Relaxed structures: Cs2SnCl6

In Cs2SnCl6, every Sn atom was replaced by Ge or Pb. Each began in the structure of Cs2SnCl6, and the atoms and the lattice relaxed within its symmetry.

Cs2SnCl6 (Fm-3m), relaxed in PBEsol+D3(BJ) (GPAW):
{"group": "Fm-3m", "cell": {"a": 10.048}, "sites": [["Cl", "24e", 0, 0, 0.2431], ["Cs", "8c", 0.25, 0.25, 0.25], ["Sn", "4a", 0, 0, 0]]}

Cs2GeCl6 (Fm-3m), relaxed in PBEsol+D3(BJ) (GPAW):
{"group": "Fm-3m", "cell": {"a": 9.916}, "sites": [["Cl", "24e", 0, 0, 0.2328], ["Cs", "8c", 0.25, 0.25, 0.25], ["Ge", "4a", 0, 0, 0]]}

Cs2PbCl6 (Fm-3m), relaxed in PBEsol+D3(BJ) (GPAW):
{"group": "Fm-3m", "cell": {"a": 10.119}, "sites": [["Cl", "24e", 0, 0, 0.25], ["Cs", "8c", 0.25, 0.25, 0.25], ["Pb", "4a", 0, 0, 0]]}

Cs2GeCl6 (Fm-3m), held on the lattice of Cs2SnCl6, relaxed in PBEsol+D3(BJ) (GPAW):
{"group": "Fm-3m", "cell": {"a": 10.048}, "sites": [["Cl", "24e", 0, 0, 0.23], ["Cs", "8c", 0.25, 0.25, 0.25], ["Ge", "4a", 0, 0, 0]]}
